Relaxed structures: Ba3ZnAs2O

Hydrostatic pressure was applied to Ba3ZnAs2O. The atoms and the lattice relaxed at each pressure.

Ba3ZnAs2O (P4/mmm), unstable to distortion according to a learned potential, relaxed in r2SCAN (VASP):
{"group": "P4/mmm", "cell": {"a": 4.669, "c": 10.687}, "sites": [["As", "2g", 0, 0, 0.287], ["Ba", "1a", 0, 0, 0], ["Ba", "2h", 0.5, 0.5, 0.2429], ["O", "1c", 0.5, 0.5, 0], ["Zn", "1b", 0, 0, 0.5]]}

Ba3ZnAs2O (P4/mmm), unstable to distortion according to a learned potential, relaxed in LDA (Quantum ESPRESSO):
{"group": "P4/mmm", "cell": {"a": 4.549, "c": 10.544}, "sites": [["As", "2g", 0, 0, 0.2861], ["Ba", "1a", 0, 0, 0], ["Ba", "2h", 0.5, 0.5, 0.2433], ["O", "1c", 0.5, 0.5, 0], ["Zn", "1b", 0, 0, 0.5]]}

Ba3ZnAs2O (P4/mmm), at 0.5 GPa, relaxed in r2SCAN (VASP):
{"group": "P4/mmm", "cell": {"a": 4.64, "c": 10.662}, "sites": [["As", "2g", 0, 0, 0.2871], ["Ba", "1a", 0, 0, 0], ["Ba", "2h", 0.5, 0.5, 0.2436], ["O", "1c", 0.5, 0.5, 0], ["Zn", "1b", 0, 0, 0.5]]}

Ba3ZnAs2O (P4/mmm), at 0.5 GPa, relaxed in PBEsol (VASP):
{"group": "P4/mmm", "cell": {"a": 4.58, "c": 10.592}, "sites": [["As", "2g", 0, 0, 0.2853], ["Ba", "1a", 0, 0, 0], ["Ba", "2h", 0.5, 0.5, 0.2421], ["O", "1c", 0.5, 0.5, 0], ["Zn", "1b", 0, 0, 0.5]]}

Ba3ZnAs2O (P4/mmm), at 0.5 GPa, relaxed in LDA (Quantum ESPRESSO):
{"group": "P4/mmm", "cell": {"a": 4.525, "c": 10.521}, "sites": [["As", "2g", 0, 0, 0.2862], ["Ba", "1a", 0, 0, 0], ["Ba", "2h", 0.5, 0.5, 0.244], ["O", "1c", 0.5, 0.5, 0], ["Zn", "1b", 0, 0, 0.5]]}

Ba3ZnAs2O (P4/mmm), at 0.5 GPa, relaxed in HSE06 (VASP):
{"group": "P4/mmm", "cell": {"a": 4.642, "c": 10.685}, "sites": [["As", "2g", 0, 0, 0.2857], ["Ba", "1a", 0, 0, 0], ["Ba", "2h", 0.5, 0.5, 0.2404], ["O", "1c", 0.5, 0.5, 0], ["Zn", "1b", 0, 0, 0.5]]}

Ba3ZnAs2O (P4/mmm), at 1 GPa, relaxed in r2SCAN (VASP):
{"group": "P4/mmm", "cell": {"a": 4.614, "c": 10.638}, "sites": [["As", "2g", 0, 0, 0.2872], ["Ba", "1a", 0, 0, 0], ["Ba", "2h", 0.5, 0.5, 0.2443], ["O", "1c", 0.5, 0.5, 0], ["Zn", "1b", 0, 0, 0.5]]}

Ba3ZnAs2O (P4/mmm), at 1 GPa, relaxed in PBEsol (VASP):
{"group": "P4/mmm", "cell": {"a": 4.553, "c": 10.569}, "sites": [["As", "2g", 0, 0, 0.2854], ["Ba", "1a", 0, 0, 0], ["Ba", "2h", 0.5, 0.5, 0.2429], ["O", "1c", 0.5, 0.5, 0], ["Zn", "1b", 0, 0, 0.5]]}

Ba3ZnAs2O (P4/mmm), at 1 GPa, relaxed in LDA (Quantum ESPRESSO):
{"group": "P4/mmm", "cell": {"a": 4.501, "c": 10.499}, "sites": [["As", "2g", 0, 0, 0.2863], ["Ba", "1a", 0, 0, 0], ["Ba", "2h", 0.5, 0.5, 0.2446], ["O", "1c", 0.5, 0.5, 0], ["Zn", "1b", 0, 0, 0.5]]}

Ba3ZnAs2O (P4/mmm), at 1 GPa, relaxed in HSE06 (VASP):
{"group": "P4/mmm", "cell": {"a": 4.613, "c": 10.661}, "sites": [["As", "2g", 0, 0, 0.2859], ["Ba", "1a", 0, 0, 0], ["Ba", "2h", 0.5, 0.5, 0.2411], ["O", "1c", 0.5, 0.5, 0], ["Zn", "1b", 0, 0, 0.5]]}

Ba3ZnAs2O (P4/mmm), at 2 GPa, relaxed in r2SCAN (VASP):
{"group": "P4/mmm", "cell": {"a": 4.567, "c": 10.592}, "sites": [["As", "2g", 0, 0, 0.2873], ["Ba", "1a", 0, 0, 0], ["Ba", "2h", 0.5, 0.5, 0.2456], ["O", "1c", 0.5, 0.5, 0], ["Zn", "1b", 0, 0, 0.5]]}

Ba3ZnAs2O (P4/mmm), at 2 GPa, relaxed in PBEsol (VASP):
{"group": "P4/mmm", "cell": {"a": 4.507, "c": 10.522}, "sites": [["As", "2g", 0, 0, 0.2856], ["Ba", "1a", 0, 0, 0], ["Ba", "2h", 0.5, 0.5, 0.2442], ["O", "1c", 0.5, 0.5, 0], ["Zn", "1b", 0, 0, 0.5]]}

Ba3ZnAs2O (P4/mmm), at 2 GPa, relaxed in LDA (Quantum ESPRESSO):
{"group": "P4/mmm", "cell": {"a": 4.461, "c": 10.453}, "sites": [["As", "2g", 0, 0, 0.2863], ["Ba", "1a", 0, 0, 0], ["Ba", "2h", 0.5, 0.5, 0.2457], ["O", "1c", 0.5, 0.5, 0], ["Zn", "1b", 0, 0, 0.5]]}

Ba3ZnAs2O (P4/mmm), at 2 GPa, relaxed in HSE06 (VASP):
{"group": "P4/mmm", "cell": {"a": 4.565, "c": 10.618}, "sites": [["As", "2g", 0, 0, 0.2861], ["Ba", "1a", 0, 0, 0], ["Ba", "2h", 0.5, 0.5, 0.2424], ["O", "1c", 0.5, 0.5, 0], ["Zn", "1b", 0, 0, 0.5]]}
